Relaxed structures: Pt2Si3C3Sn2

In Pt2Si3C3Sn2, one C atom in 12 (next to 1 Si) was replaced by B or N. All runs used one cell of 40 atoms, in which the atoms and the lattice relaxed.

B substituting for C (next to 1 Si) in Pt2Si3C3Sn2 (P3m1), 1 in 12, relaxed in PBEsol:
{"group": "P3m1", "cell": {"a": 6.385, "c": 16.714}, "sites": [["B", "1a", 0, 0, 0.1066], ["C", "1a", 0, 0, 0.4044], ["C", "1c", "2/3", "1/3", 0.2545], ["C", "3d", 0.0022, 0.5011, 0.1065], ["C", "3d", 0.1681, 0.3361, 0.2567], ["C", "3d", 0.5004, 0.0008, 0.4044], ["Pt", "1b", "1/3", "2/3", 0.6496], ["Pt", "1c", "2/3", "1/3", 0.8814], ["Pt", "3d", 0.168, 0.3361, 0.8765], ["Pt", "3d", 0.3359, 0.1679, 0.6517], ["Si", "1a", 0, 0, 0.2232], ["Si", "1b", "1/3", "2/3", 0.7891], ["Si", "1c", "2/3", "1/3", 0.368], ["Si", "3d", 0.0011, 0.5005, 0.2173], ["Si", "3d", 0.1673, 0.3345, 0.3694], ["Si", "3d", 0.3373, 0.1686, 0.7918], ["Sn", "1a", 0, 0, 0.5372], ["Sn", "1c", "2/3", "1/3", 0.0442], ["Sn", "3d", 0.1717, 0.3433, 0.0365], ["Sn", "3d", 0.5006, 0.0012, 0.5362]]}

N substituting for C (next to 1 Si) in Pt2Si3C3Sn2 (P3m1), 1 in 12, relaxed in PBEsol:
{"group": "P3m1", "cell": {"a": 6.399, "c": 16.531}, "sites": [["C", "1a", 0, 0, 0.4028], ["C", "1c", "2/3", "1/3", 0.2539], ["C", "3d", 0.0004, 0.5002, 0.4028], ["C", "3d", 0.1661, 0.3321, 0.2527], ["C", "3d", 0.5007, 0.0014, 0.1049], ["N", "1a", 0, 0, 0.1087], ["Pt", "1b", "1/3", "2/3", 0.6528], ["Pt", "1c", "2/3", "1/3", 0.8796], ["Pt", "3d", 0.1655, 0.3311, 0.8811], ["Pt", "3d", 0.3324, 0.1662, 0.6515], ["Si", "1a", 0, 0, 0.2159], ["Si", "1b", "1/3", "2/3", 0.7947], ["Si", "1c", "2/3", "1/3", 0.3676], ["Si", "3d", 0.1665, 0.3331, 0.3671], ["Si", "3d", 0.3331, 0.1666, 0.7931], ["Si", "3d", 0.5006, 0.0013, 0.2156], ["Sn", "1a", 0, 0, 0.5361], ["Sn", "1c", "2/3", "1/3", 0.0414], ["Sn", "3d", 0.0007, 0.5003, 0.5365], ["Sn", "3d", 0.1671, 0.3341, 0.0434]]}
